Relaxed structures: HgTe

The amount of Sb in HgTe was varied, by putting it in place of one Hg atom in cells of 32, 16 and 8 atoms. In each cell the atoms and the lattice relaxed.

HgTe (F-43m), relaxed in PBEsol+D3 (SIESTA):
{"group": "F-43m", "cell": {"a": 6.391}, "sites": [["Hg", "4a", 0, 0, 0], ["Te", "4d", 0.25, 0.25, 0.75]]}

Sb substituting for Hg in HgTe (F-43m), 6.25% Sb, relaxed in r2SCAN (VASP):
{"group": "I-43m", "cell": {"a": 13.245}, "sites": [["Hg", "6b", 0, 0, 0.5], ["Hg", "24g", 0.0026, 0.2535, 0.2535], ["Sb", "2a", 0, 0, 0], ["Te", "8c", 0.1307, 0.1307, 0.8693], ["Te", "24g", 0.1239, 0.1239, 0.375]]}

Sb substituting for Hg in HgTe (F-43m), 6.25% Sb, relaxed in PBEsol (VASP):
{"group": "I-43m", "cell": {"a": 13.12}, "sites": [["Hg", "6b", 0, 0, 0.5], ["Hg", "24g", 0.0026, 0.2532, 0.2532], ["Sb", "2a", 0, 0, 0], ["Te", "8c", 0.1311, 0.1311, 0.8689], ["Te", "24g", 0.124, 0.124, 0.3751]]}

Sb substituting for Hg in HgTe (F-43m), 6.25% Sb, relaxed in r2SCAN-L (VASP):
{"group": "I-43m", "cell": {"a": 13.345}, "sites": [["Hg", "6b", 0, 0, 0.5], ["Hg", "24g", 0.0023, 0.2534, 0.2534], ["Sb", "2a", 0, 0, 0], ["Te", "8c", 0.1297, 0.1297, 0.8703], ["Te", "24g", 0.1239, 0.1239, 0.3749]]}

Sb substituting for Hg in HgTe (F-43m), 6.25% Sb, relaxed in PBEsol+D3 (SIESTA):
{"group": "I-43m", "cell": {"a": 12.864}, "sites": [["Hg", "6b", 0, 0, 0.5], ["Hg", "24g", 0.0039, 0.2523, 0.2523], ["Sb", "2a", 0, 0, 0], ["Te", "8c", 0.133, 0.133, 0.867], ["Te", "24g", 0.1242, 0.3757, 0.6243]]}

Sb substituting for Hg in HgTe (F-43m), 12.5% Sb, relaxed in r2SCAN (VASP):
{"group": "F-43m", "cell": {"a": 13.33}, "sites": [["Hg", "4b", 0, 0, 0.5], ["Hg", "24g", 0.0059, 0.25, 0.25], ["Sb", "4a", 0, 0, 0], ["Te", "16e", 0.124, 0.124, 0.376], ["Te", "16e", 0.1301, 0.1301, 0.8699]]}

Sb substituting for Hg in HgTe (F-43m), 12.5% Sb, relaxed in PBEsol (VASP):
{"group": "F-43m", "cell": {"a": 13.196}, "sites": [["Hg", "4b", 0, 0, 0.5], ["Hg", "24g", 0.0057, 0.25, 0.25], ["Sb", "4a", 0, 0, 0], ["Te", "16e", 0.124, 0.124, 0.376], ["Te", "16e", 0.1306, 0.1306, 0.8694]]}

Sb substituting for Hg in HgTe (F-43m), 12.5% Sb, relaxed in r2SCAN-L (VASP):
{"group": "F-43m", "cell": {"a": 13.431}, "sites": [["Hg", "4b", 0, 0, 0.5], ["Hg", "24g", 0.0061, 0.25, 0.25], ["Sb", "4a", 0, 0, 0], ["Te", "16e", 0.1239, 0.1239, 0.3761], ["Te", "16e", 0.1292, 0.1292, 0.8708]]}

Sb substituting for Hg in HgTe (F-43m), 12.5% Sb, relaxed in PBEsol+D3 (SIESTA):
{"group": "F-43m", "cell": {"a": 12.942}, "sites": [["Hg", "4b", 0, 0, 0.5], ["Hg", "24g", 0.0057, 0.25, 0.25], ["Sb", "4a", 0, 0, 0], ["Te", "16e", 0.1241, 0.1241, 0.3759], ["Te", "16e", 0.1322, 0.1322, 0.8678]]}

Sb substituting for Hg in HgTe (F-43m), 25% Sb, relaxed in r2SCAN (VASP):
{"group": "P-43m", "cell": {"a": 6.765}, "sites": [["Hg", "3c", 0, 0.5, 0.5], ["Sb", "1a", 0, 0, 0], ["Te", "4e", 0.2565, 0.2565, 0.2565]]}

Sb substituting for Hg in HgTe (F-43m), 25% Sb, relaxed in PBEsol (VASP):
{"group": "P-43m", "cell": {"a": 6.69}, "sites": [["Hg", "3c", 0, 0.5, 0.5], ["Sb", "1a", 0, 0, 0], ["Te", "4e", 0.2579, 0.2579, 0.2579]]}

Sb substituting for Hg in HgTe (F-43m), 25% Sb, relaxed in LDA (GPAW):
{"group": "P-43m", "cell": {"a": 6.586}, "sites": [["Hg", "3c", 0, 0.5, 0.5], ["Sb", "1a", 0, 0, 0], ["Te", "4e", 0.2598, 0.2598, 0.2598]]}

Sb substituting for Hg in HgTe (F-43m), 25% Sb, relaxed in r2SCAN-L (VASP):
{"group": "P-43m", "cell": {"a": 6.812}, "sites": [["Hg", "3c", 0, 0.5, 0.5], ["Sb", "1a", 0, 0, 0], ["Te", "4e", 0.254, 0.254, 0.254]]}

Sb substituting for Hg in HgTe (F-43m), 25% Sb, relaxed in PBEsol+D3 (SIESTA):
{"group": "P-43m", "cell": {"a": 6.545}, "sites": [["Hg", "3c", 0, 0.5, 0.5], ["Sb", "1a", 0, 0, 0], ["Te", "4e", 0.2632, 0.2632, 0.2632]]}
